Relaxed structures: CaZrP

Films of CaZrP with (100) faces were cut to different thicknesses. Each has the bulk's composition, and bare surfaces. Indices refer to the conventional cell of the ordered crystal (P4/nmm). The in-plane lattice was held at the bulk's, and all atoms relaxed.

CaZrP (P4/nmm), relaxed in PBEsol:
{"group": "P4/nmm", "origin": 2, "cell": {"a": 4.1, "c": 7.656}, "sites": [["Ca", "2c", 0.25, 0.25, 0.6473], ["P", "2c", 0.25, 0.25, 0.2464], ["Zr", "2a", 0.25, 0.75, 0]]}

The (100) surface of CaZrP (P4/nmm), 6.2 Å film, relaxed in r2SCAN:
9
Lattice="4.137 0 0 0 7.7461 0 0 0 17.1001" pbc="T T F"
Zr 2.068 0.175 6.374
Ca 0 4.942 6.393
P 0 1.829 6.621
Ca 2.068 2.736 8.55
P 2.068 5.87 8.55
Zr 0 7.664 8.55
P 0 1.829 10.479
Zr 2.068 0.175 10.726
Ca 0 4.942 10.708

The (100) surface of CaZrP (P4/nmm), 6.2 Å film, relaxed in PBEsol:
9
Lattice="4.0997 0 0 0 7.6567 0 0 0 17.1001" pbc="T T F"
Zr 2.05 0.154 6.402
Ca 0 4.884 6.436
P 0 1.797 6.649
Ca 2.05 2.718 8.55
P 2.05 5.845 8.55
Zr 0 7.579 8.55
P 0 1.797 10.451
Zr 2.05 0.154 10.698
Ca 0 4.884 10.664

The (100) surface of CaZrP (P4/nmm), 10.3 Å film, relaxed in r2SCAN:
15
Lattice="4.137 0 0 0 7.7461 0 0 0 21.2002" pbc="T T F"
Ca 0 4.941 6.346
Zr 2.068 0.218 6.416
P 0 1.873 6.628
P 2.068 5.83 8.422
Zr 0 7.679 8.541
Ca 2.068 2.738 8.556
P 0 1.884 10.6
Ca 0 5.015 10.6
Zr 2.068 7.69 10.6
Ca 2.068 2.738 12.644
Zr 0 7.679 12.659
P 2.068 5.83 12.778
P 0 1.873 14.572
Zr 2.068 0.218 14.784
Ca 0 4.941 14.855

The (100) surface of CaZrP (P4/nmm), 10.3 Å film, relaxed in PBEsol:
15
Lattice="4.0997 0 0 0 7.6567 0 0 0 21.2002" pbc="T T F"
Ca 0 4.885 6.413
Zr 2.05 0.198 6.46
P 0 1.84 6.68
P 2.05 5.793 8.432
Ca 2.05 2.715 8.578
Zr 0 7.59 8.569
P 0 1.837 10.6
Ca 0 4.951 10.6
Zr 2.05 7.61 10.6
Ca 2.05 2.715 12.622
Zr 0 7.59 12.632
P 2.05 5.793 12.768
P 0 1.84 14.52
Zr 2.05 0.198 14.74
Ca 0 4.885 14.787

The (100) surface of CaZrP (P4/nmm), 14.4 Å film, relaxed in r2SCAN:
21
Lattice="4.137 0 0 0 7.7461 0 0 0 25.3004" pbc="T T F"
Ca 0 4.956 6.337
Zr 2.068 0.244 6.386
P 0 1.898 6.613
P 2.068 5.85 8.389
Ca 2.068 2.743 8.543
Zr 0 7.711 8.515
P 0 1.893 10.597
Ca 0 5.003 10.555
Zr 2.068 7.707 10.599
Ca 2.068 2.695 12.65
P 2.068 5.75 12.65
Zr 0 7.676 12.65
P 0 1.893 14.703
Ca 0 5.003 14.745
Zr 2.068 7.707 14.701
Ca 2.068 2.743 16.757
Zr 0 7.711 16.785
P 2.068 5.85 16.911
P 0 1.898 18.688
Zr 2.068 0.244 18.914
Ca 0 4.956 18.963

The (100) surface of CaZrP (P4/nmm), 14.4 Å film, relaxed in PBEsol:
21
Lattice="4.0997 0 0 0 7.6567 0 0 0 25.3004" pbc="T T F"
Zr 2.05 0.22 6.448
Ca 0 4.903 6.422
P 0 1.866 6.688
P 2.05 5.816 8.423
Ca 2.05 2.72 8.582
Zr 0 7.623 8.564
P 0 1.843 10.623
Ca 0 4.938 10.573
Zr 2.05 7.622 10.619
Ca 2.05 2.67 12.65
P 2.05 5.711 12.65
Zr 0 7.585 12.65
P 0 1.843 14.677
Ca 0 4.938 14.727
Zr 2.05 7.622 14.682
Ca 2.05 2.72 16.718
Zr 0 7.623 16.736
P 2.05 5.816 16.878
P 0 1.866 18.613
Zr 2.05 0.22 18.853
Ca 0 4.903 18.878

The (100) surface of CaZrP (P4/nmm), 18.5 Å film, relaxed in r2SCAN:
27
Lattice="4.137 0 0 0 7.7461 0 0 0 29.4005" pbc="T T F"
Ca 0 4.974 6.315
Zr 2.068 0.249 6.374
P 0 1.912 6.601
P 2.068 5.86 8.374
Ca 2.068 2.759 8.522
Zr 0 7.722 8.506
Ca 0 5.012 10.533
P 0 1.907 10.587
Zr 2.068 7.716 10.576
Ca 2.068 2.696 12.634
P 2.068 5.765 12.623
Zr 0 7.694 12.631
P 0 1.898 14.7
Ca 0 4.977 14.7
Zr 2.068 7.71 14.7
Ca 2.068 2.696 16.767
P 2.068 5.765 16.778
Zr 0 7.694 16.769
P 0 1.907 18.814
Zr 2.068 7.716 18.824
Ca 0 5.012 18.868
Ca 2.068 2.759 20.878
Zr 0 7.722 20.895
P 2.068 5.86 21.027
P 0 1.912 22.8
Zr 2.068 0.249 23.026
Ca 0 4.974 23.085

The (100) surface of CaZrP (P4/nmm), 18.5 Å film, relaxed in PBEsol:
27
Lattice="4.0997 0 0 0 7.6567 0 0 0 29.4005" pbc="T T F"
Ca 0 4.919 6.42
Zr 2.05 0.226 6.458
P 0 1.88 6.693
P 2.05 5.828 8.426
Ca 2.05 2.736 8.581
Zr 0 7.636 8.574
P 0 1.86 10.631
Ca 0 4.948 10.569
Zr 2.05 7.633 10.613
P 2.05 5.725 12.641
Zr 0 7.603 12.647
Ca 2.05 2.67 12.656
P 0 1.838 14.7
Ca 0 4.911 14.7
Zr 2.05 7.615 14.7
Ca 2.05 2.67 16.745
P 2.05 5.725 16.759
Zr 0 7.603 16.753
P 0 1.86 18.769
Ca 0 4.948 18.831
Zr 2.05 7.633 18.787
Ca 2.05 2.736 20.82
Zr 0 7.636 20.826
P 2.05 5.828 20.974
P 0 1.88 22.708
Zr 2.05 0.226 22.942
Ca 0 4.919 22.981
